Pb3SnSi2N8 (Pm)

This crystal was derived from Ge3Si3N8 (P-6; itself made from Si3N4 by substitution) by replacing 33.3% of the Si by Sn in an ordered pattern, then replacing Ge by Pb.

How was it computed?
We optimised the atoms and lattice with plane-wave PBEsol in our DFT code, keeping the symmetry. For comparison we relaxed it with the machine-learned potential SevenNet-l3i5.

Computing times, on virtual CPUs of a shared Intel Xeon (Granite Rapids) server
Method | k-points | One run
PBEsol (our DFT code) | 4×4×8 | 3.7 min on 1 CPU
r2SCAN+SOC (our DFT code) | 4×4×8 | 16 min on 2 CPUs
SevenNet-l3i5 | n/a | 1.2 s on 1 CPU
One run is the wall time to compute the 14-atom cell from scratch, at fixed geometry with those k-points, plus any analysis of its bands, orbitals and charges, which differs between methods.

An atom moved by 0.8 Å as the cell relaxed, so its bonds may not be those that it was built with. A machine-learned potential finds that this structure, once disturbed, distorts and gains at least 16 meV per atom.

Where are the atoms?
The crystal is monoclinic, Pm (No. 6), with a = 8.484 Å, b = 3.282 Å, c = 8.520 Å, β = 118.9°. Its sites are N 1b (0.671, 1/2, 0.306), 1a (0.319, 0, 0.665), 1b (0.986, 1/2, 0.765), 1a (0.612, 0, 0.610), 1a (0.395, 0, 0.048), 1b (0.752, 1/2, 0.016), 1a (0.954, 0, 0.318), 1b (0.308, 1/2, 0.264); Sn 1b (0.724, 1/2, 0.566); Si 1b (0.841, 1/2, 0.247), 1b (0.441, 1/2, 0.162); Pb 1a (0.596, 0, 0.864), 1a (0.148, 0, 0.780), 1a (0.251, 0, 0.388).

What is known of its stability?
At 0 K, SevenNet-l3i5 finds it unstable, with imaginary vibration at the zone centre (down to 137i cm⁻¹). In PBEsol it is unstable against its elements.

What does the calculation predict?
Property | Method and value
Formation energy (eV/atom) | PBEsol gives 0.287, SevenNet-l3i5 gives 0.365
Volume per atom (Å³) | PBEsol gives 14.84, SevenNet-l3i5 gives 15.65

It has no band gap in PBEsol. In VASP, PBEsol gives a formation energy of 0.246 eV/atom.